CaNiSi2O6 (C2/c)

The starting structure is Crystallography Open Database 9003414.

VASP relaxed the atoms and the lattice in PBE+U, with PBE PAW potentials (O, Si, Ca_pv, Ni_pv), a 520 eV cutoff, Gaussian smearing of 0.05 eV, U = 6.2 eV on Ni d and 4×4×5 k-points along the computed cell's own vectors. r2SCAN was run once at that geometry, with no U, from the same starting spins. The spins are collinear and spin–orbit coupling is left out, so no moment has an orbital part. An atom's moment is the part within a sphere round it, so the atoms' moments needn't add up to the cell's. In a test, such moments on V to Ni lay typically 0.2 to 0.4 μB from measured ordered moments. In a test, a search of spin orders like the one below ended with antiparallel spins for three in four known antiferromagnets, and with parallel ones for seven in eight ferromagnets.

Computing times, on virtual CPUs of a shared Intel Xeon server
Method | k-points | Work | Runs | Total CPU time
PBE+U (VASP) | 4×4×5 | 1 cell of 20 atoms, relaxed | 3 | 52 min
r2SCAN (VASP) | 4×4×5 | 1 cell of 20 atoms, fixed geometry | 1 | 45 min
A total includes any relaxation, mostly from another method's geometry, and further runs for band edges, spin states, other properties or references, whose cells and meshes can differ.

The PBE+U formation energy is against the pure elements, each relaxed by the same method but with no U on Ni. It includes the fitted corrections of Wang et al. (2021) that the Materials Project uses: −0.687 eV for each O and −2.541 eV for each Ni. In a test on known compounds, such values lay typically 0.05 eV per atom from measured enthalpies, and over 0.18 in one case of ten. It doesn't show whether the crystal is stable against other compounds.

The crystal is monoclinic (C2/c). Its 20-atom cell in extended XYZ format, in Å:
20
Lattice="4.9354 -4.4926 0.0978 4.9354 4.4926 0.0978 -1.582 0 5.0589" pbc="T T T"
O 0.125 0.787 3.274
O 7.373 0.787 4.51
O 8.164 -0.787 1.98
O 0.916 -0.787 0.745
O 2.269 2.249 4.226
O 5.228 2.249 3.558
O 6.019 -2.249 1.029
O 3.06 -2.249 1.696
O 2.678 0.159 2.578
O 6.401 0.159 0.147
O 5.61 -0.159 2.676
O 1.887 -0.159 5.108
Si 1.678 0.836 3.746
Si 5.819 0.836 4.038
Si 6.61 -0.836 1.509
Si 2.469 -0.836 1.216
Ca 3.749 -1.825 3.892
Ca 4.54 1.825 1.363
Ni 3.749 3.671 3.892
Ni 4.54 -3.671 1.363

Spin moments in μB, in the same order of atoms:
PBE+U: 0.05 0.05 0.05 0.05 0.02 0.02 0.02 0.02 0.00 0.00 0.00 0.00 0.01 0.01 0.01 0.01 0.00 0.00 1.81 1.81
r2SCAN: 0.07 0.07 0.07 0.07 0.04 0.04 0.04 0.04 0.00 0.00 0.00 0.00 0.01 0.01 0.01 0.01 0.00 0.00 1.72 1.72

Net spin moment of the 20-atom cell: PBE+U gives 4.00 μB, r2SCAN gives 4.00 μB
Formation energy: PBE+U gives −2.961 eV/atom
Volume: PBE+U gives 11.29 Å³ per atom

In PBE+U the state given has parallel spins, and a gap at the computed k-points. Its spins started with sizes of 3 μB on Ni. The crystal was first relaxed from a start with parallel spins, and one other pattern of signs was then tried at that geometry. The first state is the one given. The other had antiparallel spins that cancel, and lay within 1 meV per atom of Ni of it, above or below. So small a difference leaves the true order open. The relaxation kept the symmetry of the atoms and their starting spins. Any distortions of under 0.02 Å were then averaged out.